Relaxed structures: Mo4SeTe7

In Mo4SeTe7, every Mo atom was replaced by Ti, V or W. Each began in the structure of Mo4SeTe7, and the atoms and the lattice relaxed within its symmetry.

Mo4SeTe7 (P3m1), relaxed in vdW-DF2 (SIESTA):
{"group": "P3m1", "cell": {"a": 3.721, "c": 29.646}, "sites": [["Mo", "1b", "1/3", "2/3", 0.1307], ["Mo", "1b", "1/3", "2/3", 0.6223], ["Mo", "1c", "2/3", "1/3", 0.3675], ["Mo", "1c", "2/3", "1/3", 0.8765], ["Se", "1b", "1/3", "2/3", 0.313], ["Te", "1b", "1/3", "2/3", 0.4305], ["Te", "1b", "1/3", "2/3", 0.8142], ["Te", "1b", "1/3", "2/3", 0.939], ["Te", "1c", "2/3", "1/3", 0.0683], ["Te", "1c", "2/3", "1/3", 0.1932], ["Te", "1c", "2/3", "1/3", 0.56], ["Te", "1c", "2/3", "1/3", 0.6848]]}

Ti4SeTe7 (P3m1), relaxed in r2SCAN+rVV10 (VASP):
{"group": "P3m1", "cell": {"a": 3.729, "c": 27.292}, "sites": [["Se", "1b", "1/3", "2/3", 0.314], ["Te", "1b", "1/3", "2/3", 0.4342], ["Te", "1b", "1/3", "2/3", 0.8113], ["Te", "1b", "1/3", "2/3", 0.9406], ["Te", "1c", "2/3", "1/3", 0.0652], ["Te", "1c", "2/3", "1/3", 0.1946], ["Te", "1c", "2/3", "1/3", 0.5579], ["Te", "1c", "2/3", "1/3", 0.6872], ["Ti", "1b", "1/3", "2/3", 0.1299], ["Ti", "1b", "1/3", "2/3", 0.6226], ["Ti", "1c", "2/3", "1/3", 0.3665], ["Ti", "1c", "2/3", "1/3", 0.876]]}

Ti4SeTe7 (P3m1), relaxed in vdW-DF2 (SIESTA):
{"group": "P3m1", "cell": {"a": 3.904, "c": 28.62}, "sites": [["Se", "1b", "1/3", "2/3", 0.3151], ["Te", "1b", "1/3", "2/3", 0.4325], ["Te", "1b", "1/3", "2/3", 0.8128], ["Te", "1b", "1/3", "2/3", 0.9388], ["Te", "1c", "2/3", "1/3", 0.0676], ["Te", "1c", "2/3", "1/3", 0.1936], ["Te", "1c", "2/3", "1/3", 0.5594], ["Te", "1c", "2/3", "1/3", 0.6853], ["Ti", "1b", "1/3", "2/3", 0.1307], ["Ti", "1b", "1/3", "2/3", 0.6223], ["Ti", "1c", "2/3", "1/3", 0.3659], ["Ti", "1c", "2/3", "1/3", 0.8759]]}

V4SeTe7 (P3m1), spin-polarized, relaxed in r2SCAN+rVV10 (VASP):
{"group": "P3m1", "cell": {"a": 3.583, "c": 27.553}, "sites": [["Se", "1b", "1/3", "2/3", 0.3134], ["Te", "1b", "1/3", "2/3", 0.4311], ["Te", "1b", "1/3", "2/3", 0.8135], ["Te", "1b", "1/3", "2/3", 0.9399], ["Te", "1c", "2/3", "1/3", 0.0679], ["Te", "1c", "2/3", "1/3", 0.1942], ["Te", "1c", "2/3", "1/3", 0.5589], ["Te", "1c", "2/3", "1/3", 0.6853], ["V", "1b", "1/3", "2/3", 0.1311], ["V", "1b", "1/3", "2/3", 0.622], ["V", "1c", "2/3", "1/3", 0.3659], ["V", "1c", "2/3", "1/3", 0.8767]]}

V4SeTe7 (P3m1), spin-polarized, relaxed in vdW-DF2 (SIESTA):
{"group": "P3m1", "cell": {"a": 3.798, "c": 28.648}, "sites": [["Se", "1b", "1/3", "2/3", 0.3148], ["Te", "1b", "1/3", "2/3", 0.4309], ["Te", "1b", "1/3", "2/3", 0.8145], ["Te", "1b", "1/3", "2/3", 0.9387], ["Te", "1c", "2/3", "1/3", 0.0689], ["Te", "1c", "2/3", "1/3", 0.1931], ["Te", "1c", "2/3", "1/3", 0.5597], ["Te", "1c", "2/3", "1/3", 0.6839], ["V", "1b", "1/3", "2/3", 0.131], ["V", "1b", "1/3", "2/3", 0.6218], ["V", "1c", "2/3", "1/3", 0.366], ["V", "1c", "2/3", "1/3", 0.8766]]}

W4SeTe7 (P3m1), relaxed in r2SCAN+rVV10 (VASP) (doubtful: two programs disagree under rev-vdW-DF2):
{"group": "P3m1", "cell": {"a": 3.513, "c": 28.23}, "sites": [["Se", "1b", "1/3", "2/3", 0.3125], ["Te", "1b", "1/3", "2/3", 0.4332], ["Te", "1b", "1/3", "2/3", 0.812], ["Te", "1b", "1/3", "2/3", 0.9405], ["Te", "1c", "2/3", "1/3", 0.0653], ["Te", "1c", "2/3", "1/3", 0.1938], ["Te", "1c", "2/3", "1/3", 0.5586], ["Te", "1c", "2/3", "1/3", 0.6871], ["W", "1b", "1/3", "2/3", 0.1295], ["W", "1b", "1/3", "2/3", 0.6228], ["W", "1c", "2/3", "1/3", 0.3685], ["W", "1c", "2/3", "1/3", 0.8762]]}

W4SeTe7 (P3m1), relaxed in vdW-DF2 (SIESTA):
{"group": "P3m1", "cell": {"a": 3.707, "c": 29.566}, "sites": [["Se", "1b", "1/3", "2/3", 0.3134], ["Te", "1b", "1/3", "2/3", 0.4315], ["Te", "1b", "1/3", "2/3", 0.8132], ["Te", "1b", "1/3", "2/3", 0.9387], ["Te", "1c", "2/3", "1/3", 0.0678], ["Te", "1c", "2/3", "1/3", 0.1933], ["Te", "1c", "2/3", "1/3", 0.5597], ["Te", "1c", "2/3", "1/3", 0.6852], ["W", "1b", "1/3", "2/3", 0.1305], ["W", "1b", "1/3", "2/3", 0.6224], ["W", "1c", "2/3", "1/3", 0.3683], ["W", "1c", "2/3", "1/3", 0.876]]}

V4SeTe7 (P3m1), held on the lattice of Mo4SeTe7, spin-polarized, relaxed in r2SCAN+rVV10 (VASP):
{"group": "P3m1", "cell": {"a": 3.516, "c": 28.161}, "sites": [["Se", "1b", "1/3", "2/3", 0.3137], ["Te", "1b", "1/3", "2/3", 0.4305], ["Te", "1b", "1/3", "2/3", 0.8142], ["Te", "1b", "1/3", "2/3", 0.9395], ["Te", "1c", "2/3", "1/3", 0.0679], ["Te", "1c", "2/3", "1/3", 0.1931], ["Te", "1c", "2/3", "1/3", 0.56], ["Te", "1c", "2/3", "1/3", 0.6852], ["V", "1b", "1/3", "2/3", 0.1305], ["V", "1b", "1/3", "2/3", 0.6226], ["V", "1c", "2/3", "1/3", 0.366], ["V", "1c", "2/3", "1/3", 0.8769]]}

V4SeTe7 (P3m1), held on the lattice of Mo4SeTe7, spin-polarized, relaxed in vdW-DF2 (SIESTA):
{"group": "P3m1", "cell": {"a": 3.721, "c": 29.653}, "sites": [["Se", "1b", "1/3", "2/3", 0.3147], ["Te", "1b", "1/3", "2/3", 0.4286], ["Te", "1b", "1/3", "2/3", 0.8159], ["Te", "1b", "1/3", "2/3", 0.9378], ["Te", "1c", "2/3", "1/3", 0.0703], ["Te", "1c", "2/3", "1/3", 0.1923], ["Te", "1c", "2/3", "1/3", 0.5614], ["Te", "1c", "2/3", "1/3", 0.6834], ["V", "1b", "1/3", "2/3", 0.1313], ["V", "1b", "1/3", "2/3", 0.6224], ["V", "1c", "2/3", "1/3", 0.365], ["V", "1c", "2/3", "1/3", 0.8769]]}
